Computed properties of ScHBrI (R3m)

ScHBrI was derived from YHBrI (R3m) by replacing Y by Sc.

rVV10: plane-wave DFT (our DFT code), gave the structure
HSE06+D3(BJ): hybrid DFT (our DFT code), relaxed for itself
r2SCAN+D3(BJ): meta-GGA DFT (VASP), relaxed for itself
TASK: meta-GGA DFT (VASP), at the rVV10 geometry

Computing times, on virtual CPUs of a shared AMD EPYC server
Method | k-points | One run
rVV10 (our DFT code) | 11×11×11 | 47 s on 1 CPU
r2SCAN+D3(BJ) (VASP) | 11×11×11 | not given
TASK (VASP) | 11×11×11 | not given
HSE12 (our DFT code) | 6×6×6 | 40 s on 2 CPUs
HSE06+D3(BJ) (our DFT code) | 10×10×10 | 39 s on 6 CPUs
RPA@r2SCAN (VASP) | n/a | not given
One run is the wall time to compute the 4-atom cell from scratch, at fixed geometry with those k-points, plus any analysis of its bands, orbitals and charges, which differs between methods. The RPA's time for a cell covers about twenty starts of its program, on the primitive cell and several k-meshes, which count as one run.

Spin-orbit coupling is left out of the properties listed below, though the crystal holds I. The formation energy's elemental references include the Br2 molecule and the I2 molecule. HSE06+D3(BJ) (our DFT code): In tests on layered crystals, this functional made a layer's own lattice about 1% too small, and put the layers about 3% too close. TASK is a meta-GGA for band gaps, whose exchange depends strongly on the kinetic energy density, with LDA correlation. The geometry comes from the rVV10 functional, which tends to make lattice constants too large, by up to about 3%.

Property | rVV10 | HSE06+D3(BJ) | r2SCAN+D3(BJ) | TASK
Band gap (eV) | 2.11 | 3.06 | 2.50 | 2.85
Formation energy (eV/atom) | −1.387 | −1.554 | −1.489 | n/a
Volume per atom (Å³) | 21.87 | 20.30 | 21.50 | n/a
Bulk modulus (GPa) | 33 | 37 | n/a | n/a
Harmonic-mean electron mass (m_e) | 1.196 | 0.984 | 1.231 | 1.581
Harmonic-mean hole mass (m_e) | 0.86 | 0.76 | 0.86 | 0.93

In rVV10 the gap is indirect; the conduction edge is mainly Sc d.

At 0 K, rVV10 finds no imaginary vibration at the zone centre. The RPA's numerical error is about 5 meV per atom in a crystal with a clear gap and 15 in one without, or at times three times that, so it doesn't resolve smaller differences. In RPA@r2SCAN (VASP), at the rVV10 geometry and so with some strain energy, this crystal's formation energy from the elements is −1.376 eV/atom.

The crystal is trigonal (R3m). Its primitive cell in JSON:
{"lattice_angstrom": [[-1.8673, 3.2343, 0.0], [1.8673, 3.2343, 0.0], [-1.8673, -1.0781, -7.242]], "species": ["H", "Br", "Sc", "I"], "fractional": [[0.665, 0.6701, 0.0051], [0.4176, 0.1648, 0.7472], [0.0002, 0.9996, 0.9994], [0.2379, 0.5241, 0.2862]]}